Relaxed structures: NbW4

Films of NbW4 with (110) faces were cut to different thicknesses. Each has the bulk's composition, and bare surfaces. Indices refer to the conventional cell of the ordered crystal (C2/m). On the cubic axes of the simpler crystal in which Nb and W aren't told apart, (110) is of the type {321}. The in-plane lattice was held at the bulk's, and all atoms relaxed.

NbW4 (C2/m), relaxed in r2SCAN:
{"group": "C2/m", "cell": {"a": 13.151, "b": 4.507, "c": 2.766, "beta": 98.04}, "sites": [["Nb", "2a", 0, 0, 0], ["W", "4i", 0.1017, 0.5, 0.4018], ["W", "4i", 0.2009, 0, 0.7975]]}

NbW4 (C2/m), relaxed in r2SCAN+SOC:
{"group": "C2/m", "cell": {"a": 13.156, "b": 4.51, "c": 2.766, "beta": 98.03}, "sites": [["Nb", "2a", 0, 0, 0], ["W", "4i", 0.1017, 0.5, 0.4013], ["W", "4i", 0.201, 0, 0.7977]]}

The (110) surface of NbW4 (C2/m), 4.2 Å film, relaxed in r2SCAN:
5
Lattice="2.7663 -0.0016 0 -0.9152 6.8905 0 0 0 16.3782" pbc="T T F"
W 1.042 0.573 6.702
W 0.086 2.941 7.386
Nb 1.852 5.414 8.189
W 1.767 0.999 8.992
W 0.811 3.367 9.676

The (110) surface of NbW4 (C2/m), 4.2 Å film, relaxed in PBEsol:
5
Lattice="2.7506 -0.0022 0 -0.9117 6.853 0 0 0 16.3782" pbc="T T F"
W 1.031 0.558 6.712
W 0.076 2.921 7.383
Nb 1.84 5.384 8.189
W 1.765 0.997 8.995
W 0.811 3.36 9.666

The (110) surface of NbW4 (C2/m), 4.2 Å film, relaxed in r2SCAN+SOC:
5
Lattice="2.7657 -0.0015 0 -0.9149 6.8932 0 0 0 16.3782" pbc="T T F"
W 1.044 0.572 6.699
W 0.078 2.941 7.384
Nb 1.852 5.416 8.189
W 1.774 1.001 8.994
W 0.808 3.369 9.679

The (110) surface of NbW4 (C2/m), 8.5 Å film, relaxed in r2SCAN:
10
Lattice="2.7663 -0.0016 0 -0.9152 6.8905 0 0 0 20.6165" pbc="T T F"
W 1.003 0.664 6.671
W 0.086 2.947 7.43
Nb 1.793 5.405 8.084
W 1.833 0.984 9.037
W 0.92 3.45 9.88
W 0.018 5.906 10.737
W 0.02 1.482 11.579
Nb 1.912 3.949 12.532
W 0.853 6.408 13.186
W 0.85 1.801 13.946

The (110) surface of NbW4 (C2/m), 8.5 Å film, relaxed in PBEsol:
10
Lattice="2.7506 -0.0022 0 -0.9117 6.853 0 0 0 20.6165" pbc="T T F"
W 0.988 0.646 6.687
W 0.076 2.927 7.441
Nb 1.786 5.373 8.102
W 1.825 0.976 9.047
W 0.917 3.434 9.882
W 0.014 5.87 10.734
W 0.017 1.475 11.57
Nb 1.896 3.929 12.515
W 0.855 6.377 13.176
W 0.855 1.805 13.929

The (110) surface of NbW4 (C2/m), 8.5 Å film, relaxed in r2SCAN+SOC:
10
Lattice="2.7657 -0.0015 0 -0.9149 6.8932 0 0 0 20.6165" pbc="T T F"
W 1.005 0.663 6.666
W 0.081 2.948 7.431
Nb 1.793 5.408 8.081
W 1.835 0.985 9.039
W 0.922 3.451 9.882
W 0.017 5.908 10.735
W 0.018 1.481 11.577
Nb 1.91 3.95 12.535
W 0.858 6.411 13.186
W 0.848 1.804 13.951

The (110) surface of NbW4 (C2/m), 12.7 Å film, relaxed in r2SCAN:
15
Lattice="2.7663 -0.0016 0 -0.9152 6.8905 0 0 0 24.8549" pbc="T T F"
W 0.984 0.652 6.659
W 0.075 2.933 7.413
Nb 1.801 5.406 8.071
W 1.836 0.986 9.042
W 0.916 3.446 9.855
W 0.009 5.929 10.72
W 0.018 1.476 11.589
Nb 1.853 3.94 12.427
W 0.921 6.405 13.265
W 0.93 1.952 14.135
W 0.023 4.435 15
W 0.019 0.004 15.813
Nb 1.905 2.473 16.784
W 0.864 4.948 17.442
W 0.871 0.339 18.196

The (110) surface of NbW4 (C2/m), 12.7 Å film, relaxed in PBEsol:
15
Lattice="2.7506 -0.0022 0 -0.9117 6.853 0 0 0 24.8549" pbc="T T F"
W 0.973 0.635 6.688
W 0.069 2.914 7.437
Nb 1.795 5.373 8.099
W 1.829 0.977 9.062
W 0.913 3.428 9.87
W 0.005 5.892 10.728
W 0.016 1.469 11.594
Nb 1.841 3.918 12.427
W 0.916 6.369 13.261
W 0.927 1.946 14.126
W 0.019 4.41 14.985
W 0.015 0.007 15.793
Nb 1.888 2.463 16.756
W 0.863 4.923 17.418
W 0.871 0.349 18.167

The (110) surface of NbW4 (C2/m), 12.7 Å film, relaxed in r2SCAN+SOC:
15
Lattice="2.7657 -0.0015 0 -0.9149 6.8932 0 0 0 24.8549" pbc="T T F"
W 0.989 0.652 6.653
W 0.069 2.936 7.41
Nb 1.8 5.409 8.067
W 1.838 0.988 9.042
W 0.918 3.447 9.856
W 0.008 5.931 10.718
W 0.017 1.477 11.588
Nb 1.852 3.941 12.427
W 0.922 6.408 13.267
W 0.931 1.953 14.137
W 0.021 4.437 14.999
W 0.016 0.003 15.813
Nb 1.904 2.474 16.788
W 0.87 4.949 17.444
W 0.865 0.339 18.202
